Relaxed structures: In2GaBSb2P2

In In2GaBSb2P2, every P atom was replaced by As or Bi. Each began in the structure of In2GaBSb2P2, and the atoms and the lattice relaxed within its symmetry.

In2GaBSb2P2 (Pmm2), relaxed in r2SCAN-L (VASP):
{"group": "Pmm2", "cell": {"a": 3.984, "b": 8.236, "c": 5.969}, "sites": [["B", "1b", 0, 0.5, 0.9856], ["Ga", "1a", 0, 0, 0.9707], ["In", "2h", 0.5, 0.2674, 0.5322], ["P", "1c", 0.5, 0, 0.7481], ["P", "1d", 0.5, 0.5, 0.816], ["Sb", "2g", 0, 0.2728, 0.2076]]}

In2GaBSb2P2 (Pmm2), relaxed in HISS (our DFT code):
{"group": "Pmm2", "cell": {"a": 3.968, "b": 8.159, "c": 5.894}, "sites": [["B", "1b", 0, 0.5, 0.9907], ["Ga", "1a", 0, 0, 0.971], ["In", "2h", 0.5, 0.2658, 0.5289], ["P", "1c", 0.5, 0, 0.7481], ["P", "1d", 0.5, 0.5, 0.8117], ["Sb", "2g", 0, 0.2722, 0.2103]]}

In2GaBSb2P2 (Pmm2), relaxed in LDA (CP2K):
{"group": "Pmm2", "cell": {"a": 3.909, "b": 8.132, "c": 5.887}, "sites": [["B", "1b", 0, 0.5, 0.9832], ["Ga", "1a", 0, 0, 0.9717], ["In", "2h", 0.5, 0.2687, 0.5329], ["P", "1c", 0.5, 0, 0.746], ["P", "1d", 0.5, 0.5, 0.8191], ["Sb", "2g", 0, 0.2734, 0.207]]}

In2GaBSb2As2 (Pmm2), relaxed in PBEsol (our DFT code):
{"group": "Pmm2", "cell": {"a": 4.067, "b": 8.311, "c": 6.016}, "sites": [["As", "1c", 0.5, 0, 0.7451], ["As", "1d", 0.5, 0.5, 0.8191], ["B", "1b", 0, 0.5, 0.9962], ["Ga", "1a", 0, 0, 0.9775], ["In", "2h", 0.5, 0.2693, 0.5217], ["Sb", "2g", 0, 0.2737, 0.2093]]}

In2GaBSb2As2 (Pmm2), relaxed in HSE06 (our DFT code):
{"group": "Pmm2", "cell": {"a": 4.1, "b": 8.334, "c": 6.027}, "sites": [["As", "1c", 0.5, 0, 0.7466], ["As", "1d", 0.5, 0.5, 0.8148], ["B", "1b", 0, 0.5, 0.9995], ["Ga", "1a", 0, 0, 0.9775], ["In", "2h", 0.5, 0.2676, 0.5195], ["Sb", "2g", 0, 0.2733, 0.2113]]}

In2GaBSb2As2 (Pmm2), relaxed in HISS (our DFT code):
{"group": "Pmm2", "cell": {"a": 4.077, "b": 8.281, "c": 5.987}, "sites": [["As", "1c", 0.5, 0, 0.7476], ["As", "1d", 0.5, 0.5, 0.813], ["B", "1b", 0, 0.5, 0.9992], ["Ga", "1a", 0, 0, 0.978], ["In", "2h", 0.5, 0.2667, 0.5192], ["Sb", "2g", 0, 0.2727, 0.2119]]}

In2GaBSb2As2 (Pmm2), relaxed in LDA (CP2K):
{"group": "Pmm2", "cell": {"a": 4.05, "b": 8.246, "c": 5.963}, "sites": [["As", "1c", 0.5, 0, 0.7457], ["As", "1d", 0.5, 0.5, 0.8182], ["B", "1b", 0, 0.5, 0.9969], ["Ga", "1a", 0, 0, 0.9781], ["In", "2h", 0.5, 0.2689, 0.5203], ["Sb", "2g", 0, 0.2732, 0.2102]]}

In2GaBBi2Sb2 (Pmm2), relaxed in PBEsol (our DFT code):
{"group": "Pmm2", "cell": {"a": 4.387, "b": 8.569, "c": 6.357}, "sites": [["B", "1b", 0, 0.5, 0.0185], ["Bi", "1c", 0.5, 0, 0.7436], ["Bi", "1d", 0.5, 0.5, 0.8262], ["Ga", "1a", 0, 0, 0.9968], ["In", "2h", 0.5, 0.2752, 0.4908], ["Sb", "2g", 0, 0.2761, 0.2167]]}

In2GaBBi2Sb2 (Pmm2), relaxed in HSE06 (our DFT code):
{"group": "Pmm2", "cell": {"a": 4.383, "b": 8.672, "c": 6.353}, "sites": [["B", "1b", 0, 0.5, 0.0199], ["Bi", "1c", 0.5, 0, 0.7438], ["Bi", "1d", 0.5, 0.5, 0.8199], ["Ga", "1a", 0, 0, 0.9974], ["In", "2h", 0.5, 0.272, 0.4925], ["Sb", "2g", 0, 0.2762, 0.217]]}

In2GaBBi2Sb2 (Pmm2), relaxed in HISS (our DFT code):
{"group": "Pmm2", "cell": {"a": 4.355, "b": 8.626, "c": 6.304}, "sites": [["B", "1b", 0, 0.5, 0.0194], ["Bi", "1c", 0.5, 0, 0.745], ["Bi", "1d", 0.5, 0.5, 0.8175], ["Ga", "1a", 0, 0, 0.9982], ["In", "2h", 0.5, 0.2706, 0.4927], ["Sb", "2g", 0, 0.2755, 0.2173]]}

In2GaBBi2Sb2 (Pmm2), relaxed in LDA (CP2K):
{"group": "Pmm2", "cell": {"a": 4.335, "b": 8.539, "c": 6.275}, "sites": [["B", "1b", 0, 0.5, 0.0186], ["Bi", "1c", 0.5, 0, 0.7442], ["Bi", "1d", 0.5, 0.5, 0.8209], ["Ga", "1a", 0, 0, 0.9976], ["In", "2h", 0.5, 0.2726, 0.4923], ["Sb", "2g", 0, 0.2754, 0.217]]}

In2GaBSb2As2 (Pmm2), held on the lattice of In2GaBSb2P2, relaxed in r2SCAN (our DFT code):
{"group": "Pmm2", "cell": {"a": 3.983, "b": 8.221, "c": 5.952}, "sites": [["As", "1c", 0.5, 0, 0.7461], ["As", "1d", 0.5, 0.5, 0.8159], ["B", "1b", 0, 0.5, 0.9957], ["Ga", "1a", 0, 0, 0.9795], ["In", "2h", 0.5, 0.268, 0.5223], ["Sb", "2g", 0, 0.2724, 0.2091]]}

In2GaBSb2As2 (Pmm2), held on the lattice of In2GaBSb2P2, relaxed in PBEsol (our DFT code):
{"group": "Pmm2", "cell": {"a": 3.926, "b": 8.192, "c": 5.936}, "sites": [["As", "1c", 0.5, 0, 0.743], ["As", "1d", 0.5, 0.5, 0.8204], ["B", "1b", 0, 0.5, 0.993], ["Ga", "1a", 0, 0, 0.9804], ["In", "2h", 0.5, 0.2701, 0.5246], ["Sb", "2g", 0, 0.2735, 0.207]]}

In2GaBSb2As2 (Pmm2), held on the lattice of In2GaBSb2P2, relaxed in HSE06 (our DFT code):
{"group": "Pmm2", "cell": {"a": 3.986, "b": 8.212, "c": 5.932}, "sites": [["As", "1c", 0.5, 0, 0.7455], ["As", "1d", 0.5, 0.5, 0.8159], ["B", "1b", 0, 0.5, 0.9965], ["Ga", "1a", 0, 0, 0.98], ["In", "2h", 0.5, 0.2679, 0.5214], ["Sb", "2g", 0, 0.2732, 0.2097]]}

In2GaBSb2As2 (Pmm2), held on the lattice of In2GaBSb2P2, relaxed in HISS (our DFT code):
{"group": "Pmm2", "cell": {"a": 3.969, "b": 8.158, "c": 5.895}, "sites": [["As", "1c", 0.5, 0, 0.7469], ["As", "1d", 0.5, 0.5, 0.8139], ["B", "1b", 0, 0.5, 0.9963], ["Ga", "1a", 0, 0, 0.9803], ["In", "2h", 0.5, 0.2669, 0.5208], ["Sb", "2g", 0, 0.2727, 0.2105]]}

In2GaBSb2As2 (Pmm2), held on the lattice of In2GaBSb2P2, relaxed in LDA (CP2K):
{"group": "Pmm2", "cell": {"a": 3.909, "b": 8.132, "c": 5.887}, "sites": [["As", "1c", 0.5, 0, 0.7438], ["As", "1d", 0.5, 0.5, 0.8194], ["B", "1b", 0, 0.5, 0.9939], ["Ga", "1a", 0, 0, 0.9812], ["In", "2h", 0.5, 0.2697, 0.5232], ["Sb", "2g", 0, 0.2731, 0.2077]]}
